Magnetic moments of Lu3NiO6 (Cmc21)

The starting structure is that of Sm3FeO6 (Cmc21), with Fe replaced by Ni, and Sm replaced by Lu. With the Lu_3 pseudopotential, Lu's bonds to O and F come out up to about 1% shorter than in all-electron runs with the same functional, and volumes up to 4% smaller.

Method
VASP relaxed the atoms and the lattice in PBE+U, with PBE PAW potentials (O, Ni_pv, Lu_3), a 520 eV cutoff, Gaussian smearing of 0.05 eV, U = 6.2 eV on Ni d and 4×4×4 k-points along the computed cell's own vectors. r2SCAN was run once at that geometry, with no U, from the same starting spins. The spins are collinear and spin–orbit coupling is left out, so no moment has an orbital part. An atom's moment is the part within a sphere round it, so the atoms' moments needn't add up to the cell's. In a test, such moments on V to Ni lay typically 0.2 to 0.4 μB from measured ordered moments. In a test, a search of spin orders like the one below ended with antiparallel spins for three in four known antiferromagnets, and with parallel ones for seven in eight ferromagnets.

Computing times, on virtual CPUs of a shared Intel Xeon server
Method | k-points | Work | Runs | Total CPU time
PBE+U (VASP) | 4×4×4 | 1 cell of 20 atoms, relaxed | 6 | 2.6 h
r2SCAN (VASP) | 4×4×4 | 1 cell of 20 atoms, fixed geometry | 1 | 48 min
A total includes any relaxation, mostly from another method's geometry, and further runs for band edges, spin states, other properties or references, whose cells and meshes can differ.

The PBE+U formation energy is against the pure elements, each relaxed by the same method but with no U on Ni. It includes the fitted corrections of Wang et al. (2021) that the Materials Project uses: −0.687 eV for each O and −2.541 eV for each Ni. In a test on known compounds, such values lay typically 0.05 eV per atom from measured enthalpies, and over 0.18 in one case of ten. It doesn't show whether the crystal is stable against other compounds.

Results
Property | Method and value
Net spin moment of the 20-atom cell | PBE+U gives 6.00 μB, r2SCAN gives 6.00 μB
Formation energy | PBE+U gives −3.278 eV/atom
Volume | PBE+U gives 12.48 Å³ per atom

In PBE+U the state given has parallel spins, and a gap at the computed k-points. Its spins started with sizes of 3 μB on Ni. The crystal was first relaxed from a start with parallel spins, and one other pattern of signs was then tried at that geometry. The first state is the one given. The other had antiparallel spins that cancel, and lay 10 meV per atom of Ni above it. So small a difference leaves the true order open. The relaxation kept the symmetry of the atoms and their starting spins. Any distortions of under 0.02 Å were then averaged out.

Structure
The crystal is orthorhombic, Cmc21 (No. 36), with a = 8.659 Å, b = 10.849 Å, c = 5.314 Å. These and the sites are of the conventional cell, and the computed one has 20 atoms.

Element | Site | Position | Spin moment in PBE+U (μB) | Spin moment in r2SCAN (μB)
O | 8b | 0.1606, 0.0179, 0.7672 | 0.01 | 0.01
O | 8b | 0.1599, 0.2349, 0.2580 | 0.19 | 0.22
O | 4a | 0, 0.4611, 0.2294 | 0.21 | 0.25
O | 4a | 0, 0.7149, 0.2265 | 0.16 | 0.20
Ni | 4a | 0, 0.3061, 0.0714 | 2.04 | 1.88
Lu | 8b | 0.3064, 0.1053, 0.0410 | 0.01 | 0.00
Lu | 4a | 0, 0.1012, 0.4929 | 0.01 | 0.00